Relaxed structures: Np2Pt2In

Films of Np2Pt2In with (100) faces were cut to different thicknesses. Each has the bulk's composition, and bare surfaces. Indices refer to the conventional cell of the ordered crystal (P4/mbm). The in-plane lattice was held at the bulk's, and all atoms relaxed.

The (100) surface of Np2Pt2In (P4/mbm), 3.8 Å film, spin-polarized, not the ground state, relaxed in PBEsol:
5
Lattice="7.6303 0 0 0 3.653 0 0 0 15.5671" pbc="T T F"
Np 4.843 1.826 6.694
Pt 2.549 0 6.815
In 0 0 7.784
Pt 5.082 0 8.752
Np 2.787 1.826 8.873

The (100) surface of Np2Pt2In (P4/mbm), 7.6 Å film, spin-polarized, not the ground state, relaxed in PBEsol:
10
Lattice="7.6303 0 0 0 3.653 0 0 0 19.382" pbc="T T F"
Np 4.957 1.826 6.642
Pt 2.763 0 6.885
In 0.034 0 7.686
Pt 4.92 0 8.844
Np 2.587 1.826 9.044
Np 6.402 1.826 10.338
Pt 1.105 0 10.538
In 3.85 0 11.696
Pt 6.578 0 12.497
Np 1.142 1.826 12.74
